Relaxed structures: Ca8Ga2Si

Films of Ca8Ga2Si were cut with (100) or (110) faces. Each has the bulk's composition, and bare surfaces. Indices refer to the conventional cell of the ordered crystal (C2/m). The in-plane lattice was held at the bulk's, and all atoms relaxed.

Ca8Ga2Si (C2/m), relaxed in PBEsol (VASP):
{"group": "C2/m", "cell": {"a": 18.183, "b": 5.19, "c": 7.226, "beta": 109.83}, "sites": [["Ca", "4i", 0.0269, 0.5, 0.789], ["Ca", "4i", 0.0966, 0, 0.44], ["Ca", "4i", 0.1645, 0, 0.9562], ["Ca", "4i", 0.2038, 0.5, 0.3036], ["Ga", "4i", 0.1801, 0.5, 0.6969], ["Si", "2a", 0, 0, 0]]}

The (100) surface of Ca8Ga2Si (C2/m), 8.5 Å film, relaxed in r2SCAN (VASP):
11
Lattice="5.2363 0 0 0 7.2889 0 0 0 19.9523" pbc="T T F"
Ca 0 4.477 5.738
Ca 2.618 1.573 7.193
Ga 0 6.898 7.47
Ca 2.618 5.488 8.096
Ca 0 1.408 9.774
Si 2.618 3.117 9.976
Ca 0 4.825 10.178
Ca 2.618 0.745 11.856
Ga 0 6.624 12.483
Ca 2.618 4.66 12.759
Ca 0 1.756 14.214

The (100) surface of Ca8Ga2Si (C2/m), 8.5 Å film, relaxed in PBEsol (VASP):
11
Lattice="5.1898 0 0 0 7.2261 0 0 0 19.9523" pbc="T T F"
Ca 0 4.293 5.986
Ca 2.595 1.58 7.249
Ga 0 6.863 7.464
Ca 2.595 5.499 8.181
Ca 0 1.4 9.761
Si 2.595 3.09 9.976
Ca 0 4.779 10.192
Ca 2.595 0.68 11.771
Ga 0 6.543 12.489
Ca 2.595 4.599 12.704
Ca 0 1.886 13.967

The (110) surface of Ca8Ga2Si (C2/m), 9.9 Å film, relaxed in r2SCAN (VASP):
22
Lattice="7.2889 0.0081 0 -3.1065 9.1127 0 0 0 22.6625" pbc="T T F"
Ca 1.801 0.193 6.578
Ca 3.151 6.482 7.11
Ga 0.178 6.807 7.564
Ca -1.195 4.037 7.748
Ca 2.45 3.271 8.388
Ca 4.721 0.111 8.938
Si 0.158 1.458 8.916
Ca -1.771 7.805 9.68
Ga 3.982 5.256 10.356
Ca 0.992 5.797 10.372
Ca 5.583 2.793 11.115
Ca 1.711 1.84 11.548
Ca 3.196 7.949 12.291
Ga 0.206 8.489 12.306
Ca -1.33 5.932 12.982
Si -0.153 3.167 13.746
Ca 2.573 4.522 13.725
Ca 4.844 1.362 14.275
Ca 1.2 0.588 14.914
Ga 4.009 6.939 15.099
Ca 1.037 7.263 15.552
Ca 5.493 4.44 16.085

The (110) surface of Ca8Ga2Si (C2/m), 9.9 Å film, relaxed in PBEsol (VASP):
22
Lattice="7.2261 0.0024 0 -3.0868 8.9364 0 0 0 22.6625" pbc="T T F"
Ca 1.844 0.118 6.623
Ca 3.169 6.521 7.277
Ga 0.204 6.567 7.653
Ca -1.319 3.914 7.891
Ca 2.265 3.276 8.275
Si 0.111 1.331 8.919
Ca 4.559 0.137 9.041
Ca -1.732 7.608 9.718
Ga 3.92 5.081 10.338
Ca 0.969 5.62 10.469
Ca 5.514 2.687 11.211
Ca 1.713 1.849 11.452
Ca 3.172 7.853 12.193
Ga 0.221 8.392 12.324
Ca -1.354 5.863 12.945
Ca 2.668 4.399 13.622
Si -0.109 3.203 13.744
Ca 4.962 1.26 14.387
Ca 1.32 0.619 14.771
Ga 3.936 6.906 15.01
Ca 0.972 6.952 15.385
Ca 5.384 4.418 16.039
